Relaxed structures: C2Cl16Si6

Hydrostatic pressure was applied to C2Cl16Si6. The atoms and the lattice relaxed at each pressure.

C2Cl16Si6 (P-1), relaxed in HSE06+D3 (VASP):
{"group": "P-1", "cell": {"a": 8.656, "b": 9.121, "c": 9.259, "alpha": 96.03, "beta": 115.8, "gamma": 102.03}, "sites": [["C", "2i", 0.0884, 0.6388, 0.6203], ["Cl", "2i", 0.0896, 0.3203, 0.7704], ["Cl", "2i", 0.0936, 0.1144, 0.2794], ["Cl", "2i", 0.1632, 0.449, 0.1977], ["Cl", "2i", 0.2301, 0.7882, 0.0055], ["Cl", "2i", 0.2802, 0.0043, 0.6966], ["Cl", "2i", 0.3422, 0.421, 0.608], ["Cl", "2i", 0.3649, 0.7753, 0.4738], ["Cl", "2i", 0.4825, 0.2266, 0.1398], ["Si", "2i", 0.0177, 0.7113, 0.7772], ["Si", "2i", 0.107, 0.4324, 0.599], ["Si", "2i", 0.3012, 0.7881, 0.6596]]}

C2Cl16Si6 (P-1), relaxed in rVV10 (our DFT code):
{"group": "P-1", "cell": {"a": 8.434, "b": 8.868, "c": 9.013, "alpha": 95.08, "beta": 116.35, "gamma": 101.8}, "sites": [["C", "2i", 0.0908, 0.6431, 0.6228], ["Cl", "2i", 0.0947, 0.3129, 0.7851], ["Cl", "2i", 0.0999, 0.1012, 0.2749], ["Cl", "2i", 0.1708, 0.4523, 0.1923], ["Cl", "2i", 0.2391, 0.7928, 0.0228], ["Cl", "2i", 0.2856, 0.0212, 0.6989], ["Cl", "2i", 0.3575, 0.4173, 0.6148], ["Cl", "2i", 0.3744, 0.7864, 0.4678], ["Cl", "2i", 0.4648, 0.2218, 0.1284], ["Si", "2i", 0.0175, 0.7165, 0.7846], ["Si", "2i", 0.1123, 0.4294, 0.6047], ["Si", "2i", 0.3098, 0.797, 0.6618]]}

C2Cl16Si6 (P-1), relaxed in r2SCAN+D3(BJ)-ATM (our DFT code):
{"group": "P-1", "cell": {"a": 8.496, "b": 8.941, "c": 9.085, "alpha": 95.33, "beta": 115.91, "gamma": 102.03}, "sites": [["C", "2i", 0.0897, 0.6409, 0.6217], ["Cl", "2i", 0.0919, 0.3152, 0.7769], ["Cl", "2i", 0.0981, 0.1087, 0.2786], ["Cl", "2i", 0.1665, 0.4519, 0.1935], ["Cl", "2i", 0.2341, 0.7911, 0.0134], ["Cl", "2i", 0.2842, 0.0131, 0.6991], ["Cl", "2i", 0.3495, 0.4197, 0.609], ["Cl", "2i", 0.3698, 0.7815, 0.4704], ["Cl", "2i", 0.4736, 0.2255, 0.1348], ["Si", "2i", 0.0173, 0.7134, 0.7807], ["Si", "2i", 0.1094, 0.4306, 0.601], ["Si", "2i", 0.3059, 0.7925, 0.6608]]}

C2Cl16Si6 (P-1), at 1.5 GPa, relaxed in HSE06+D3 (VASP):
{"group": "P-1", "cell": {"a": 8.317, "b": 8.723, "c": 8.872, "alpha": 95.23, "beta": 116.94, "gamma": 101.28}, "sites": [["C", "2i", 0.0904, 0.644, 0.6226], ["Cl", "2i", 0.0989, 0.3166, 0.7887], ["Cl", "2i", 0.0994, 0.0982, 0.2715], ["Cl", "2i", 0.1706, 0.4498, 0.1947], ["Cl", "2i", 0.2409, 0.7913, 0.0245], ["Cl", "2i", 0.2814, 0.0205, 0.6982], ["Cl", "2i", 0.3589, 0.4168, 0.6183], ["Cl", "2i", 0.3727, 0.787, 0.4685], ["Cl", "2i", 0.464, 0.2211, 0.1263], ["Si", "2i", 0.0179, 0.7181, 0.7847], ["Si", "2i", 0.1138, 0.4303, 0.6064], ["Si", "2i", 0.3087, 0.7972, 0.6623]]}

C2Cl16Si6 (P-1), at 1.5 GPa, relaxed in rVV10 (our DFT code):
{"group": "P-1", "cell": {"a": 8.232, "b": 8.634, "c": 8.787, "alpha": 94.78, "beta": 116.91, "gamma": 101.3}, "sites": [["C", "2i", 0.0913, 0.6466, 0.6235], ["Cl", "2i", 0.0999, 0.3128, 0.7962], ["Cl", "2i", 0.1049, 0.0912, 0.2693], ["Cl", "2i", 0.1749, 0.4532, 0.192], ["Cl", "2i", 0.2452, 0.7954, 0.033], ["Cl", "2i", 0.2829, 0.0305, 0.6981], ["Cl", "2i", 0.3674, 0.416, 0.6208], ["Cl", "2i", 0.3775, 0.7937, 0.4634], ["Cl", "2i", 0.4555, 0.218, 0.1218], ["Si", "2i", 0.017, 0.7212, 0.7883], ["Si", "2i", 0.1164, 0.4289, 0.6092], ["Si", "2i", 0.3127, 0.8026, 0.6621]]}

C2Cl16Si6 (P-1), at 1.5 GPa, relaxed in r2SCAN+D3(BJ)-ATM (our DFT code):
{"group": "P-1", "cell": {"a": 8.237, "b": 8.643, "c": 8.788, "alpha": 94.84, "beta": 116.65, "gamma": 101.46}, "sites": [["C", "2i", 0.0909, 0.6451, 0.6231], ["Cl", "2i", 0.0982, 0.3135, 0.7911], ["Cl", "2i", 0.1035, 0.0961, 0.2717], ["Cl", "2i", 0.1723, 0.4528, 0.1921], ["Cl", "2i", 0.2417, 0.7943, 0.0275], ["Cl", "2i", 0.2832, 0.0254, 0.6992], ["Cl", "2i", 0.3619, 0.4169, 0.6169], ["Cl", "2i", 0.3753, 0.7909, 0.4656], ["Cl", "2i", 0.4605, 0.2208, 0.1252], ["Si", "2i", 0.017, 0.7191, 0.7862], ["Si", "2i", 0.1143, 0.4294, 0.6067], ["Si", "2i", 0.3108, 0.7996, 0.6621]]}

C2Cl16Si6 (P-1), at 3 GPa, relaxed in HSE06+D3 (VASP):
{"group": "P-1", "cell": {"a": 8.154, "b": 8.54, "c": 8.688, "alpha": 94.98, "beta": 117.33, "gamma": 101.02}, "sites": [["C", "2i", 0.0911, 0.6465, 0.6236], ["Cl", "2i", 0.0998, 0.3149, 0.796], ["Cl", "2i", 0.1022, 0.0904, 0.2662], ["Cl", "2i", 0.1748, 0.4508, 0.1948], ["Cl", "2i", 0.2457, 0.7928, 0.0332], ["Cl", "2i", 0.2793, 0.0273, 0.6964], ["Cl", "2i", 0.3665, 0.4156, 0.6242], ["Cl", "2i", 0.3782, 0.7918, 0.467], ["Cl", "2i", 0.4563, 0.2175, 0.1194], ["Si", "2i", 0.0177, 0.7216, 0.788], ["Si", "2i", 0.1163, 0.4295, 0.61], ["Si", "2i", 0.3119, 0.8013, 0.6633]]}

C2Cl16Si6 (P-1), at 3 GPa, relaxed in rVV10 (our DFT code):
{"group": "P-1", "cell": {"a": 8.115, "b": 8.5, "c": 8.649, "alpha": 94.71, "beta": 117.33, "gamma": 101.04}, "sites": [["C", "2i", 0.0919, 0.6486, 0.6244], ["Cl", "2i", 0.0995, 0.3119, 0.8012], ["Cl", "2i", 0.106, 0.0847, 0.2629], ["Cl", "2i", 0.1776, 0.4536, 0.1931], ["Cl", "2i", 0.2504, 0.7957, 0.0403], ["Cl", "2i", 0.2788, 0.0348, 0.6946], ["Cl", "2i", 0.3731, 0.4156, 0.6263], ["Cl", "2i", 0.3824, 0.7964, 0.4633], ["Cl", "2i", 0.4499, 0.2144, 0.1156], ["Si", "2i", 0.0176, 0.7242, 0.7911], ["Si", "2i", 0.1181, 0.4285, 0.6121], ["Si", "2i", 0.3147, 0.8054, 0.6629]]}

C2Cl16Si6 (P-1), at 3 GPa, relaxed in r2SCAN+D3(BJ)-ATM (our DFT code):
{"group": "P-1", "cell": {"a": 8.101, "b": 8.488, "c": 8.635, "alpha": 94.66, "beta": 117.0, "gamma": 101.22}, "sites": [["C", "2i", 0.0914, 0.6474, 0.6238], ["Cl", "2i", 0.0993, 0.3127, 0.7974], ["Cl", "2i", 0.1061, 0.0894, 0.2669], ["Cl", "2i", 0.1754, 0.4535, 0.1923], ["Cl", "2i", 0.2462, 0.7956, 0.0346], ["Cl", "2i", 0.2807, 0.0311, 0.6972], ["Cl", "2i", 0.3683, 0.4164, 0.6215], ["Cl", "2i", 0.3791, 0.7948, 0.4638], ["Cl", "2i", 0.4544, 0.2177, 0.1199], ["Si", "2i", 0.0169, 0.7222, 0.7889], ["Si", "2i", 0.1165, 0.429, 0.6097], ["Si", "2i", 0.3131, 0.8032, 0.6626]]}

C2Cl16Si6 (P-1), at 4.5 GPa, relaxed in HSE06+D3 (VASP):
{"group": "P-1", "cell": {"a": 8.042, "b": 8.411, "c": 8.572, "alpha": 94.94, "beta": 117.69, "gamma": 100.75}, "sites": [["C", "2i", 0.0914, 0.6487, 0.6239], ["Cl", "2i", 0.1015, 0.3154, 0.8015], ["Cl", "2i", 0.1035, 0.0843, 0.261], ["Cl", "2i", 0.1772, 0.4511, 0.1956], ["Cl", "2i", 0.2504, 0.793, 0.039], ["Cl", "2i", 0.2752, 0.0322, 0.6929], ["Cl", "2i", 0.3723, 0.4159, 0.6283], ["Cl", "2i", 0.3811, 0.7948, 0.4655], ["Cl", "2i", 0.4512, 0.2133, 0.1153], ["Si", "2i", 0.0181, 0.7244, 0.7902], ["Si", "2i", 0.1185, 0.4296, 0.6126], ["Si", "2i", 0.3132, 0.8046, 0.663]]}

C2Cl16Si6 (P-1), at 4.5 GPa, relaxed in rVV10 (our DFT code):
{"group": "P-1", "cell": {"a": 8.031, "b": 8.401, "c": 8.562, "alpha": 94.91, "beta": 117.89, "gamma": 100.66}, "sites": [["C", "2i", 0.0921, 0.6507, 0.6249], ["Cl", "2i", 0.1005, 0.3137, 0.8056], ["Cl", "2i", 0.1055, 0.0788, 0.2559], ["Cl", "2i", 0.1794, 0.4527, 0.1952], ["Cl", "2i", 0.2561, 0.7943, 0.0463], ["Cl", "2i", 0.2716, 0.0378, 0.6885], ["Cl", "2i", 0.3784, 0.4164, 0.6317], ["Cl", "2i", 0.3857, 0.7979, 0.4637], ["Cl", "2i", 0.4453, 0.2088, 0.1105], ["Si", "2i", 0.0188, 0.727, 0.7934], ["Si", "2i", 0.1201, 0.4291, 0.6148], ["Si", "2i", 0.3153, 0.8082, 0.6628]]}

C2Cl16Si6 (P-1), at 4.5 GPa, relaxed in r2SCAN+D3(BJ)-ATM (our DFT code):
{"group": "P-1", "cell": {"a": 8.009, "b": 8.379, "c": 8.54, "alpha": 94.8, "beta": 117.55, "gamma": 100.85}, "sites": [["C", "2i", 0.0918, 0.6496, 0.6243], ["Cl", "2i", 0.1008, 0.3144, 0.8024], ["Cl", "2i", 0.1054, 0.0829, 0.2599], ["Cl", "2i", 0.1774, 0.4527, 0.1941], ["Cl", "2i", 0.2522, 0.7943, 0.041], ["Cl", "2i", 0.2748, 0.0351, 0.692], ["Cl", "2i", 0.3739, 0.4166, 0.6268], ["Cl", "2i", 0.3821, 0.7967, 0.4634], ["Cl", "2i", 0.4491, 0.2121, 0.1149], ["Si", "2i", 0.0183, 0.7251, 0.7914], ["Si", "2i", 0.1187, 0.4294, 0.6124], ["Si", "2i", 0.3141, 0.8063, 0.6625]]}
